Relaxed structures: V3As

In V3As, a fraction x of the V atoms was replaced by Nb. Every composition used one cell of 8 atoms with 6 of these sites, and the atoms and the lattice relaxed.

Nb3As (Pm-3n), relaxed in PBEsol:
{"group": "Pm-3n", "cell": {"a": 5.083}, "sites": [["As", "2a", 0, 0, 0], ["Nb", "6c", 0, 0.5, 0.25]]}
